Relaxed structures: YFe2Ge2

In YFe2Ge2, one Fe atom in 10 was replaced by Al, Co or Ru. All runs used one cell of 25 atoms, in which the atoms and the lattice relaxed.

Al substituting for Fe in YFe2Ge2 (I4/mmm), 1 in 10, spin-polarized, relaxed in PBEsol:
{"group": "I-4", "cell": {"a": 8.778, "c": 10.191}, "sites": [["Al", "2d", 0, 0.5, 0.75], ["Fe", "2c", 0, 0.5, 0.25], ["Fe", "8g", 0.095, 0.2072, 0.7471], ["Fe", "8g", 0.1069, 0.1938, 0.2504], ["Ge", "4e", 0, 0, 0.3727], ["Ge", "8g", 0.0992, 0.7031, 0.1365], ["Ge", "8g", 0.1028, 0.7077, 0.8867], ["Y", "2a", 0, 0, 0], ["Y", "8g", 0.098, 0.7012, 0.4911]]}

Co substituting for Fe in YFe2Ge2 (I4/mmm), 1 in 10, spin-polarized, relaxed in PBEsol:
{"group": "I-4", "cell": {"a": 8.832, "c": 9.906}, "sites": [["Co", "2d", 0, 0.5, 0.75], ["Fe", "2c", 0, 0.5, 0.25], ["Fe", "8g", 0.0986, 0.2028, 0.2505], ["Fe", "8g", 0.1005, 0.1987, 0.751], ["Ge", "4e", 0, 0, 0.3697], ["Ge", "8g", 0.1003, 0.7007, 0.127], ["Ge", "8g", 0.1009, 0.7006, 0.8677], ["Y", "2a", 0, 0, 0], ["Y", "8g", 0.0997, 0.7, 0.5024]]}

Ru substituting for Fe in YFe2Ge2 (I4/mmm), 1 in 10, spin-polarized, relaxed in PBEsol (doubtful):
{"group": "I-4", "cell": {"a": 8.886, "c": 9.933}, "sites": [["Fe", "2c", 0, 0.5, 0.25], ["Fe", "8g", 0.0976, 0.1992, 0.2511], ["Fe", "8g", 0.1016, 0.1985, 0.7492], ["Ge", "4e", 0, 0, 0.3711], ["Ge", "8g", 0.1003, 0.6985, 0.1307], ["Ge", "8g", 0.1027, 0.7074, 0.8722], ["Ru", "2d", 0, 0.5, 0.75], ["Y", "2a", 0, 0, 0], ["Y", "8g", 0.0995, 0.6999, 0.5001]]}
